Relaxed structures: Sc8C3NS3

In Sc8C3NS3, one Sc atom in 16 (6-fold site) was replaced by Y, In or Hf. All runs used one cell of 30 atoms, in which the atoms and the lattice relaxed.

Sc8C3NS3 (R-3m), relaxed in HSE06:
{"group": "R-3m", "cell": {"a": 6.785, "c": 17.502}, "sites": [["C", "9d", 0, 0.5, 0.5], ["N", "3b", 0, 0, 0.5], ["S", "9e", 0, 0.5, 0], ["Sc", "6c", 0, 0, 0.236], ["Sc", "18h", 0.0022, 0.5011, 0.7642]]}

Y substituting for Sc (6-fold site) in Sc8C3NS3 (R-3m), 1 in 16, relaxed in r2SCAN:
{"group": "R3m", "cell": {"a": 6.844, "c": 35.333}, "sites": [["C", "9b", 0.0069, 0.5035, 0.2512], ["C", "9b", 0.1669, 0.3339, 0.0828], ["N", "3a", 0, 0, 0.2507], ["N", "3a", 0, 0, 0.7498], ["S", "9b", 0.0008, 0.5004, 0.0004], ["S", "9b", 0.172, 0.3439, 0.8318], ["Sc", "3a", 0, 0, 0.1164], ["Sc", "3a", 0, 0, 0.382], ["Sc", "3a", 0, 0, 0.6193], ["Sc", "9b", 0.001, 0.5005, 0.1174], ["Sc", "9b", 0.1667, 0.3334, 0.952], ["Sc", "9b", 0.1671, 0.3341, 0.7152], ["Sc", "9b", 0.1677, 0.3355, 0.2165], ["Y", "3a", 0, 0, 0.8799]]}

Y substituting for Sc (6-fold site) in Sc8C3NS3 (R-3m), 1 in 16, relaxed in PBEsol:
{"group": "R3m", "cell": {"a": 6.773, "c": 35.0}, "sites": [["C", "9b", 0.0008, 0.5004, 0.2505], ["C", "9b", 0.1701, 0.3402, 0.0821], ["N", "3a", 0, 0, 0.2502], ["N", "3a", 0, 0, 0.7493], ["S", "9b", 0.0115, 0.5058, 0.5015], ["S", "9b", 0.1671, 0.3342, 0.3329], ["Sc", "3a", 0, 0, 0.3804], ["Sc", "3a", 0, 0, 0.6183], ["Sc", "3a", 0, 0, 0.8835], ["Sc", "9b", 0.0003, 0.5002, 0.1168], ["Sc", "9b", 0.0007, 0.5004, 0.8826], ["Sc", "9b", 0.0011, 0.5006, 0.3813], ["Sc", "9b", 0.1669, 0.3338, 0.9515], ["Y", "3a", 0, 0, 0.1203]]}

Y substituting for Sc (6-fold site) in Sc8C3NS3 (R-3m), 1 in 16, relaxed in HSE06:
{"group": "R3m", "cell": {"a": 6.823, "c": 35.239}, "sites": [["C", "9b", 0.0067, 0.5034, 0.2512], ["C", "9b", 0.167, 0.334, 0.0828], ["N", "3a", 0, 0, 0.2507], ["N", "3a", 0, 0, 0.7498], ["S", "9b", 0.0009, 0.5004, 0.0004], ["S", "9b", 0.1721, 0.3442, 0.8318], ["Sc", "3a", 0, 0, 0.1164], ["Sc", "3a", 0, 0, 0.382], ["Sc", "3a", 0, 0, 0.6192], ["Sc", "9b", 0.0009, 0.5005, 0.6185], ["Sc", "9b", 0.002, 0.501, 0.1174], ["Sc", "9b", 0.1675, 0.3349, 0.7153], ["Sc", "9b", 0.1682, 0.3365, 0.2165], ["Y", "3a", 0, 0, 0.8799]]}

In substituting for Sc (6-fold site) in Sc8C3NS3 (R-3m), 1 in 16, relaxed in r2SCAN:
{"group": "R3m", "cell": {"a": 6.817, "c": 35.267}, "sites": [["C", "9b", 0.0001, 0.5001, 0.7496], ["C", "9b", 0.0102, 0.5051, 0.2509], ["In", "3a", 0, 0, 0.8879], ["N", "3a", 0, 0, 0.2497], ["N", "3a", 0, 0, 0.7494], ["S", "9b", 0.0003, 0.5001, 0], ["S", "9b", 0.0015, 0.5007, 0.4991], ["Sc", "3a", 0, 0, 0.1176], ["Sc", "3a", 0, 0, 0.382], ["Sc", "3a", 0, 0, 0.6179], ["Sc", "9b", 0.0006, 0.5003, 0.1173], ["Sc", "9b", 0.1671, 0.3342, 0.7154], ["Sc", "9b", 0.1677, 0.3354, 0.9514], ["Sc", "9b", 0.1679, 0.3357, 0.2149]]}

In substituting for Sc (6-fold site) in Sc8C3NS3 (R-3m), 1 in 16, relaxed in PBEsol:
{"group": "R3m", "cell": {"a": 6.749, "c": 34.954}, "sites": [["C", "9b", 0.0002, 0.5001, 0.7495], ["C", "9b", 0.0112, 0.5056, 0.2511], ["In", "3a", 0, 0, 0.8881], ["N", "3a", 0, 0, 0.2497], ["N", "3a", 0, 0, 0.7494], ["S", "9b", 0.0003, 0.5001, 0], ["S", "9b", 0.002, 0.501, 0.499], ["Sc", "3a", 0, 0, 0.1178], ["Sc", "3a", 0, 0, 0.3816], ["Sc", "3a", 0, 0, 0.6182], ["Sc", "9b", 0.1667, 0.3334, 0.7152], ["Sc", "9b", 0.1668, 0.3336, 0.4506], ["Sc", "9b", 0.1673, 0.3346, 0.2148], ["Sc", "9b", 0.1683, 0.3366, 0.9515]]}

In substituting for Sc (6-fold site) in Sc8C3NS3 (R-3m), 1 in 16, relaxed in HSE06:
{"group": "R3m", "cell": {"a": 6.795, "c": 35.205}, "sites": [["C", "9b", 0.1667, 0.3335, 0.5838], ["C", "9b", 0.1715, 0.3431, 0.0824], ["In", "3a", 0, 0, 0.112], ["N", "3a", 0, 0, 0.2507], ["N", "3a", 0, 0, 0.7503], ["S", "9b", 0.1668, 0.3336, 0.3334], ["S", "9b", 0.1674, 0.3348, 0.8343], ["Sc", "3a", 0, 0, 0.3821], ["Sc", "3a", 0, 0, 0.618], ["Sc", "3a", 0, 0, 0.8825], ["Sc", "9b", 0.0013, 0.5006, 0.6179], ["Sc", "9b", 0.0013, 0.5007, 0.3819], ["Sc", "9b", 0.0033, 0.5016, 0.1184], ["Sc", "9b", 0.1674, 0.3349, 0.2161]]}

Hf substituting for Sc (6-fold site) in Sc8C3NS3 (R-3m), 1 in 16, relaxed in r2SCAN:
{"group": "R3m", "cell": {"a": 6.797, "c": 35.099}, "sites": [["C", "9b", 0.0055, 0.5027, 0.7505], ["C", "9b", 0.1667, 0.3335, 0.5833], ["Hf", "3a", 0, 0, 0.1161], ["N", "3a", 0, 0, 0.25], ["N", "3a", 0, 0, 0.7498], ["S", "9b", 0.0013, 0.5007, 0.0001], ["S", "9b", 0.1671, 0.3341, 0.8332], ["Sc", "3a", 0, 0, 0.3826], ["Sc", "3a", 0, 0, 0.6182], ["Sc", "3a", 0, 0, 0.8824], ["Sc", "9b", 0.0012, 0.5006, 0.6181], ["Sc", "9b", 0.0018, 0.5009, 0.3814], ["Sc", "9b", 0.1672, 0.3344, 0.4514], ["Sc", "9b", 0.1675, 0.335, 0.2157]]}

Hf substituting for Sc (6-fold site) in Sc8C3NS3 (R-3m), 1 in 16, relaxed in PBEsol:
{"group": "R3m", "cell": {"a": 6.731, "c": 34.752}, "sites": [["C", "9b", 0.0001, 0.5, 0.75], ["C", "9b", 0.1689, 0.3379, 0.5829], ["Hf", "3a", 0, 0, 0.8834], ["N", "3a", 0, 0, 0.2502], ["N", "3a", 0, 0, 0.7499], ["S", "9b", 0.0004, 0.5002, 0.5001], ["S", "9b", 0.1673, 0.3346, 0.3333], ["Sc", "3a", 0, 0, 0.1179], ["Sc", "3a", 0, 0, 0.3815], ["Sc", "3a", 0, 0, 0.6178], ["Sc", "9b", 0.0003, 0.5002, 0.1177], ["Sc", "9b", 0.0023, 0.5012, 0.882], ["Sc", "9b", 0.1668, 0.3336, 0.7151], ["Sc", "9b", 0.1679, 0.3358, 0.952]]}

Hf substituting for Sc (6-fold site) in Sc8C3NS3 (R-3m), 1 in 16, relaxed in HSE06:
{"group": "R3m", "cell": {"a": 6.778, "c": 35.019}, "sites": [["C", "9b", 0.0002, 0.5001, 0.75], ["C", "9b", 0.169, 0.3381, 0.5829], ["Hf", "3a", 0, 0, 0.8838], ["N", "3a", 0, 0, 0.2502], ["N", "3a", 0, 0, 0.75], ["S", "9b", 0.0003, 0.5002, 0.5001], ["S", "9b", 0.1673, 0.3345, 0.3333], ["Sc", "3a", 0, 0, 0.1175], ["Sc", "3a", 0, 0, 0.3818], ["Sc", "3a", 0, 0, 0.6174], ["Sc", "9b", 0.0002, 0.5001, 0.882], ["Sc", "9b", 0.0026, 0.5013, 0.1176], ["Sc", "9b", 0.1672, 0.3343, 0.9519], ["Sc", "9b", 0.1677, 0.3354, 0.7153]]}
